Relaxed structures: VMnIr2

In VMnIr2, every V atom was replaced by Ga or Mo. Each began in the structure of VMnIr2, and the atoms and the lattice relaxed within its symmetry.

GaMnIr2 (P4/mmm), spin-polarized, relaxed in PBEsol (VASP):
{"group": "P4/mmm", "cell": {"a": 4.23, "c": 3.037}, "sites": [["Ga", "1a", 0, 0, 0], ["Ir", "2e", 0, 0.5, 0.5], ["Mn", "1c", 0.5, 0.5, 0]]}

GaMnIr2 (P4/mmm), spin-polarized, relaxed in r2SCAN (VASP):
{"group": "P4/mmm", "cell": {"a": 4.267, "c": 3.046}, "sites": [["Ga", "1a", 0, 0, 0], ["Ir", "2e", 0, 0.5, 0.5], ["Mn", "1c", 0.5, 0.5, 0]]}

MoMnIr2 (P4/mmm), spin-polarized, relaxed in r2SCAN (VASP) (doubtful):
{"group": "P4/mmm", "cell": {"a": 3.872, "c": 3.782}, "sites": [["Ir", "2e", 0, 0.5, 0.5], ["Mn", "1c", 0.5, 0.5, 0], ["Mo", "1a", 0, 0, 0]]}
